Relaxed structures: Ni8Ge5Si3

In Ni8Ge5Si3, a fraction x of the Ni atoms was replaced by Co. Every composition used one cell of 16 atoms with 8 of these sites, and the atoms and the lattice relaxed.

Ni8Ge5Si3 (Pm), relaxed in r2SCAN:
{"group": "Pm", "cell": {"a": 5.275, "b": 3.386, "c": 11.432, "beta": 90.0}, "sites": [["Ge", "1a", 0.3097, 0, 0.0419], ["Ge", "1a", 0.8111, 0, 0.2124], ["Ge", "1b", 0.1869, 0.5, 0.789], ["Ge", "1b", 0.6848, 0.5, 0.4575], ["Ge", "1b", 0.6879, 0.5, 0.9578], ["Ni", "1a", 0.0057, 0, 0.4067], ["Ni", "1a", 0.4792, 0, 0.3462], ["Ni", "1a", 0.5019, 0, 0.8398], ["Ni", "1a", 0.9918, 0, 0.9012], ["Ni", "1b", 0.0056, 0.5, 0.0991], ["Ni", "1b", 0.0105, 0.5, 0.5945], ["Ni", "1b", 0.497, 0.5, 0.1594], ["Ni", "1b", 0.5115, 0.5, 0.6526], ["Si", "1a", 0.3167, 0, 0.5431], ["Si", "1a", 0.8163, 0, 0.7047], ["Si", "1b", 0.1834, 0.5, 0.2942]]}

Co3Ni5Ge5Si3 (Pm), relaxed in r2SCAN:
{"group": "Pm", "cell": {"a": 5.209, "b": 3.335, "c": 11.599, "beta": 90.08}, "sites": [["Co", "1a", 0.0035, 0, 0.403], ["Co", "1a", 0.5018, 0, 0.8417], ["Co", "1b", 0.4963, 0.5, 0.1581], ["Ge", "1a", 0.3154, 0, 0.0411], ["Ge", "1a", 0.807, 0, 0.2133], ["Ge", "1b", 0.1951, 0.5, 0.7893], ["Ge", "1b", 0.6813, 0.5, 0.9597], ["Ge", "1b", 0.6926, 0.5, 0.4581], ["Ni", "1a", 0.4825, 0, 0.3487], ["Ni", "1a", 0.9931, 0, 0.9002], ["Ni", "1b", 0.0042, 0.5, 0.0994], ["Ni", "1b", 0.0102, 0.5, 0.5976], ["Ni", "1b", 0.5103, 0.5, 0.6497], ["Si", "1a", 0.3119, 0, 0.5387], ["Si", "1a", 0.8118, 0, 0.7088], ["Si", "1b", 0.183, 0.5, 0.2926]]}
